Crystal record: Pb4CdTe3Se2 (C2/m)

Pb4CdTe3Se2 was built from Pb4CdTe5 (I4/m; itself made from PbTe by substitution) by replacing 40% of the Te by Se in an ordered pattern.

How was it computed?
Our DFT code relaxed the cell in r2SCAN, with our DFT code's soft PAW datasets, plane waves to 500 eV, Gaussian smearing of 0.02 eV. A copy was also relaxed with the hybrid HSE06 (our DFT code) and PBEsol (our DFT code).

Computing times, on virtual CPUs of a shared AMD EPYC server
Method | k-points | One run
r2SCAN (our DFT code) | 5×5×5 | 2.2 min on 1 CPU
PBEsol (our DFT code) | 5×5×5 | 72 s on 1 CPU
mBJ (VASP) | 5×5×5 | not given
B1WC (VASP) | 3×3×3 | not given
HSE06 (our DFT code) | 3×3×3 | 71 s on 2 CPUs
One run is the wall time to compute the 10-atom cell from scratch, at fixed geometry with those k-points, plus any analysis of its bands, orbitals and charges, which differs between methods. Semilocal runs correct the energies, forces and stresses of HSE06 (our DFT code) for a coarse k-mesh, and a single run's time leaves them out.

A machine-learned potential finds that this structure, once disturbed, distorts and gains at least 7 meV per atom. Spin-orbit coupling is left out of the properties listed below, though the crystal holds Pb and Te. The HSE06 k-mesh is coarse, which can put its gap about 0.05 eV off.

Where are the atoms?
data_Pb4CdTe3Se2
_symmetry_space_group_name_H-M 'C2/m'
_symmetry_Int_Tables_number 12
_cell_length_a 14.004
_cell_length_b 6.343
_cell_length_c 9.888
_cell_angle_alpha 90
_cell_angle_beta 134.1
_cell_angle_gamma 90
loop_
_atom_site_label
_atom_site_fract_x
_atom_site_fract_y
_atom_site_fract_z
Cd1 0 0.5 0
Te1 0.402 0 0.183
Se1 0.2091 0 0.6085
Te2 0 0 0
Pb1 0.2955 0 0.4065
Pb2 0.0914 0 0.7797

Cd has 2 Se at 3.10 and 4 Te at 2.93 to 3.17 Å.

What does the calculation predict?
Method | Band gap (eV) | Formation energy (eV/atom) | Volume per atom (Å³) | Harmonic-mean electron mass (m_e)
r2SCAN | 0.44 | −0.536 | 31.53 | 0.188
HSE06 | 0.65 | −0.489 | 31.41 | 0.183
PBEsol | 0.06 | −0.394 | 30.20 | n/a

In r2SCAN the gap is indirect; the conduction edge is mainly Cd s and Pb p.

What is known of its stability?
At 0 K, r2SCAN finds it unstable, with imaginary vibration at the zone centre (down to 43i cm⁻¹).